Relaxed structures: Cu2O

In Cu2O, every Cu atom was replaced by Li, Na, Ag or In. Each began in the structure of Cu2O, and the atoms and the lattice relaxed within its symmetry.

Li2O (I41/amd), unstable to distortion according to a learned potential, relaxed in r2SCAN (VASP):
{"group": "I4_1/amd", "origin": 2, "cell": {"a": 6.271, "c": 2.758}, "sites": [["Li", "8c", 0, 0, 0], ["O", "4b", 0, 0.25, 0.375]]}

Li2O (I41/amd), unstable to distortion according to a learned potential, relaxed in PBEsol (VASP):
{"group": "I4_1/amd", "origin": 2, "cell": {"a": 6.302, "c": 2.763}, "sites": [["Li", "8c", 0, 0, 0], ["O", "4b", 0, 0.25, 0.375]]}

Na2O (I41/amd), unstable to distortion according to a learned potential, relaxed in r2SCAN (VASP):
{"group": "I4_1/amd", "origin": 2, "cell": {"a": 7.522, "c": 3.219}, "sites": [["Na", "8c", 0, 0, 0], ["O", "4b", 0, 0.25, 0.375]]}

Na2O (I41/amd), unstable to distortion according to a learned potential, relaxed in PBEsol (VASP):
{"group": "I4_1/amd", "origin": 2, "cell": {"a": 7.588, "c": 3.229}, "sites": [["Na", "8c", 0, 0, 0], ["O", "4b", 0, 0.25, 0.375]]}

Ag2O (Imma), unstable to distortion according to a learned potential, relaxed in r2SCAN (VASP):
{"group": "Imma", "cell": {"a": 7.293, "b": 8.484, "c": 3.193}, "sites": [["Ag", "4a", 0, 0, 0], ["Ag", "4c", 0.25, 0.25, 0.25], ["O", "4e", 0, 0.25, 0.8997]]}

Ag2O (Imma), unstable to distortion according to a learned potential, relaxed in PBEsol (VASP):
{"group": "Imma", "cell": {"a": 7.202, "b": 8.437, "c": 3.129}, "sites": [["Ag", "4a", 0, 0, 0], ["Ag", "4c", 0.25, 0.25, 0.25], ["O", "4e", 0, 0.25, 0.8943]]}

In2O (Imma), unstable to distortion according to a learned potential, relaxed in r2SCAN (VASP):
{"group": "Imma", "cell": {"a": 6.353, "b": 10.893, "c": 3.35}, "sites": [["In", "4a", 0, 0, 0], ["In", "4d", 0.25, 0.25, 0.75], ["O", "4e", 0, 0.25, 0.2548]]}

In2O (Imma), unstable to distortion according to a learned potential, relaxed in PBEsol (VASP):
{"group": "Imma", "cell": {"a": 6.364, "b": 10.723, "c": 3.341}, "sites": [["In", "4a", 0, 0, 0], ["In", "4d", 0.25, 0.25, 0.75], ["O", "4e", 0, 0.25, 0.2557]]}
